Relaxed structures: Rh2B

Films of Rh2B with (010) faces were cut to different thicknesses. Each has the bulk's composition, and bare surfaces. The in-plane lattice was held at the bulk's, and all atoms relaxed.

Rh2B (Pnma), relaxed in r2SCAN:
{"group": "Pnma", "cell": {"a": 5.29, "b": 3.815, "c": 6.819}, "sites": [["B", "4c", 0.2276, 0.25, 0.102], ["Rh", "4c", 0.0022, 0.25, 0.852], ["Rh", "4c", 0.1208, 0.25, 0.4014]]}

Rh2B (Pnma), relaxed in PBEsol:
{"group": "Pnma", "cell": {"a": 5.353, "b": 3.771, "c": 6.656}, "sites": [["B", "4c", 0.2366, 0.25, 0.1016], ["Rh", "4c", 0.0093, 0.25, 0.8463], ["Rh", "4c", 0.1291, 0.25, 0.408]]}

Rh2B (Pnma), relaxed in r2SCAN+D3(BJ):
{"group": "Pnma", "cell": {"a": 5.297, "b": 3.795, "c": 6.742}, "sites": [["B", "4c", 0.2307, 0.25, 0.1018], ["Rh", "4c", 0.0049, 0.25, 0.8499], ["Rh", "4c", 0.1235, 0.25, 0.4036]]}

The (010) surface of Rh2B (Pnma), 3.8 Å film, relaxed in r2SCAN:
12
Lattice="6.8213 0 0 0 5.2897 0 0 0 14.8854" pbc="T T F"
Rh 2.558 0.466 6.461
Rh 5.969 0.467 6.46
Rh 0.853 3.111 6.461
Rh 4.263 3.112 6.46
B 0.853 1.322 7.443
B 4.263 1.322 7.442
B 2.558 3.967 7.443
B 5.969 3.967 7.442
Rh 2.558 2.178 8.425
Rh 5.968 2.179 8.424
Rh 0.852 4.823 8.425
Rh 4.264 4.823 8.424

The (010) surface of Rh2B (Pnma), 3.8 Å film, relaxed in PBEsol:
12
Lattice="6.6514 0 0 0 5.3558 0 0 0 14.8854" pbc="T T F"
Rh 2.493 0.464 6.46
Rh 5.822 0.466 6.458
Rh 0.833 3.142 6.46
Rh 4.155 3.144 6.458
B 0.831 1.339 7.446
B 4.157 1.339 7.439
B 2.494 4.017 7.446
B 5.82 4.017 7.439
Rh 2.496 2.212 8.427
Rh 5.818 2.214 8.425
Rh 0.83 4.89 8.427
Rh 4.159 4.892 8.425

The (010) surface of Rh2B (Pnma), 3.8 Å film, relaxed in r2SCAN+D3(BJ):
12
Lattice="6.7825 0 0 0 5.2743 0 0 0 14.8854" pbc="T T F"
Rh 2.543 0.465 6.451
Rh 5.935 0.465 6.451
Rh 0.848 3.102 6.451
Rh 4.239 3.103 6.451
B 0.848 1.319 7.443
B 4.239 1.319 7.442
B 2.543 3.956 7.443
B 5.935 3.956 7.442
Rh 2.544 2.172 8.434
Rh 5.934 2.172 8.434
Rh 0.847 4.809 8.434
Rh 4.239 4.809 8.434

The (010) surface of Rh2B (Pnma), 5.7 Å film, relaxed in r2SCAN:
18
Lattice="6.8213 0 0 0 5.2897 0 0 0 16.7708" pbc="T T F"
Rh 2.583 0.606 6.294
Rh 0.828 3.251 6.294
Rh 4.368 2.638 6.638
Rh 5.864 5.283 6.638
B 0.69 1.246 6.719
B 2.721 3.891 6.719
B 4.209 1.554 8.385
Rh 6.342 2.142 8.385
Rh 2.284 2.535 8.385
B 6.023 4.199 8.385
Rh 3.89 4.787 8.385
Rh 1.127 5.179 8.385
B 0.69 1.246 10.051
Rh 4.368 2.638 10.133
B 2.721 3.891 10.051
Rh 5.864 5.283 10.133
Rh 2.583 0.606 10.477
Rh 0.828 3.251 10.477

The (010) surface of Rh2B (Pnma), 5.7 Å film, relaxed in PBEsol:
18
Lattice="6.6514 0 0 0 5.3558 0 0 0 16.7708" pbc="T T F"
Rh 2.591 0.65 6.353
Rh 0.735 3.328 6.353
Rh 5.665 0.042 6.654
B 0.68 1.283 6.721
Rh 4.312 2.72 6.654
B 2.646 3.96 6.721
B 4.057 1.501 8.385
Rh 6.182 2.083 8.385
Rh 2.198 2.515 8.385
B 5.92 4.179 8.385
Rh 3.795 4.761 8.385
Rh 1.128 5.193 8.385
B 0.68 1.283 10.05
B 2.646 3.96 10.05
Rh 5.665 0.042 10.117
Rh 4.312 2.72 10.117
Rh 2.591 0.65 10.418
Rh 0.735 3.328 10.418

The (010) surface of Rh2B (Pnma), 5.7 Å film, relaxed in r2SCAN+D3(BJ):
18
Lattice="6.7825 0 0 0 5.2743 0 0 0 16.7708" pbc="T T F"
Rh 2.579 0.609 6.295
Rh 0.812 3.246 6.295
Rh 5.815 0.002 6.634
Rh 4.359 2.639 6.634
B 0.684 1.241 6.713
B 2.707 3.879 6.713
B 4.183 1.546 8.385
Rh 6.308 2.125 8.385
Rh 2.268 2.519 8.385
B 5.991 4.183 8.385
Rh 3.866 4.763 8.385
Rh 1.123 5.156 8.385
Rh 5.815 0.002 10.137
B 0.684 1.241 10.058
Rh 4.359 2.639 10.137
B 2.707 3.879 10.058
Rh 2.579 0.609 10.476
Rh 0.812 3.246 10.476

The (010) surface of Rh2B (Pnma), 7.5 Å film, relaxed in r2SCAN:
24
Lattice="6.8213 0 0 0 5.2897 0 0 0 18.6562" pbc="T T F"
Rh 2.447 0.406 6.253
Rh 0.964 3.051 6.253
B 0.597 1.062 6.625
B 2.814 3.707 6.625
Rh 4.237 2.251 6.685
Rh 5.995 4.896 6.685
Rh 6.33 1.982 8.247
Rh 3.902 4.627 8.247
Rh 2.237 2.43 8.512
Rh 1.174 5.075 8.512
B 4.196 1.414 8.588
B 6.036 4.058 8.588
Rh 5.648 0.214 10.145
B 0.786 1.231 10.068
Rh 4.584 2.859 10.145
B 2.625 3.876 10.068
Rh 2.919 0.663 10.409
Rh 0.491 3.308 10.409
Rh 0.826 0.394 11.971
B 4.007 1.583 12.032
Rh 2.585 3.039 11.971
B 6.224 4.227 12.032
Rh 5.857 2.239 12.404
Rh 4.375 4.884 12.404

The (010) surface of Rh2B (Pnma), 7.5 Å film, relaxed in PBEsol:
24
Lattice="6.6514 0 0 0 5.3558 0 0 0 18.6562" pbc="T T F"
Rh 2.452 0.535 6.338
Rh 0.874 3.213 6.338
B 0.584 1.19 6.625
B 2.741 3.867 6.625
Rh 4.193 2.43 6.655
Rh 5.784 5.108 6.655
Rh 6.173 1.996 8.283
Rh 3.804 4.674 8.283
B 4.074 1.418 8.514
Rh 2.205 2.479 8.51
B 5.904 4.096 8.514
Rh 1.121 5.156 8.51
Rh 5.531 0.199 10.147
B 0.748 1.26 10.142
Rh 4.446 2.877 10.147
B 2.578 3.938 10.142
Rh 2.848 0.682 10.373
Rh 0.478 3.36 10.373
Rh 0.867 0.248 12.001
B 3.91 1.488 12.031
Rh 2.459 2.926 12.001
B 6.067 4.166 12.031
Rh 5.778 2.143 12.318
Rh 4.199 4.821 12.318

The (010) surface of Rh2B (Pnma), 7.5 Å film, relaxed in r2SCAN+D3(BJ):
24
Lattice="6.7825 0 0 0 5.2743 0 0 0 18.6562" pbc="T T F"
Rh 2.448 0.431 6.261
Rh 0.943 3.068 6.261
B 0.593 1.078 6.62
B 2.798 3.716 6.62
Rh 4.234 2.276 6.674
Rh 5.94 4.913 6.674
Rh 6.294 1.977 8.254
Rh 3.88 4.614 8.254
Rh 2.228 2.425 8.507
Rh 1.163 5.062 8.507
B 4.171 1.414 8.573
B 6.003 4.051 8.573
Rh 5.62 0.213 10.15
B 0.78 1.223 10.083
Rh 4.554 2.85 10.15
B 2.611 3.86 10.083
Rh 2.902 0.66 10.403
Rh 0.489 3.298 10.403
Rh 0.842 0.362 11.982
B 3.985 1.559 12.036
Rh 2.549 2.999 11.982
B 6.189 4.196 12.036
Rh 5.84 2.206 12.395
Rh 4.334 4.843 12.395
